Crystal record: InMoW2Se3 (P21/m)

InMoW2Se3 was modelled from BaMo3Se3 (P63/m) by replacing 66.7% of the Mo by W in an ordered pattern, then replacing Ba by In.

Method
Structure relaxed by r2SCAN in the program VASP. Relaxed separately: PBEsol (VASP) and the machine-learned potential SevenNet-0.

Computing times, on virtual CPUs of a shared Intel Xeon server
Method | k-points | One run
r2SCAN (VASP) | 4×4×7 | not given
r2SCAN (GPAW) | 4×4×7 | 10 min on 8 CPUs
PBEsol (VASP) | 4×4×7 | not given
OFR2 (VASP) | 4×4×7 | not given
TPSS (VASP) | 4×4×7 | not given
HSE06 (VASP) | 2×2×4 | not given
HSEsol (VASP) | 2×2×4 | not given
SevenNet-0 | n/a | under 1 s on 1 CPU
One run is the wall time to compute the 14-atom cell from scratch, at fixed geometry with those k-points, plus any analysis of its bands, orbitals and charges, which differs between methods.

Structure
data_InMoW2Se3
_symmetry_space_group_name_H-M 'P21/m'
_symmetry_Int_Tables_number 11
_cell_length_a 9.089
_cell_length_b 4.488
_cell_length_c 9.097
_cell_angle_alpha 90
_cell_angle_beta 119.75
_cell_angle_gamma 90
loop_
_atom_site_label
_atom_site_fract_x
_atom_site_fract_y
_atom_site_fract_z
Se1 0.366 0.75 0.0674
Se2 0.0673 0.25 0.7004
Se3 0.2998 0.25 0.3632
Mo1 0.9676 0.25 0.1512
W1 0.1481 0.75 0.1804
W2 0.1803 0.25 0.0302
In1 0.6699 0.25 0.3331

Stability
At 0 K, SevenNet-0 finds no imaginary vibration in a supercell of 28 atoms.

Properties
Property | Method and value
Formation energy (eV/atom) | r2SCAN gives −0.370, PBEsol gives −0.309, SevenNet-0 gives −0.360
Volume per atom (Å³) | r2SCAN gives 23.01, PBEsol gives 21.56, SevenNet-0 gives 22.39
Bulk modulus (GPa) | SevenNet-0 gives 28

It has no band gap in r2SCAN.